Relaxed structures: TiNbCSi

In TiNbCSi, every Ti atom was replaced by V, Cr or Zr. Each began in the structure of TiNbCSi, and the atoms and the lattice relaxed within its symmetry.

VNbCSi (R3m), held on the lattice of TiNbCSi, relaxed in PBEsol (GPAW):
{"group": "R3m", "cell": {"a": 3.049, "c": 19.84}, "sites": [["C", "3a", 0, 0, 0.7559], ["Nb", "3a", 0, 0, 0.0247], ["Si", "3a", 0, 0, 0.2456], ["V", "3a", 0, 0, 0.4738]]}
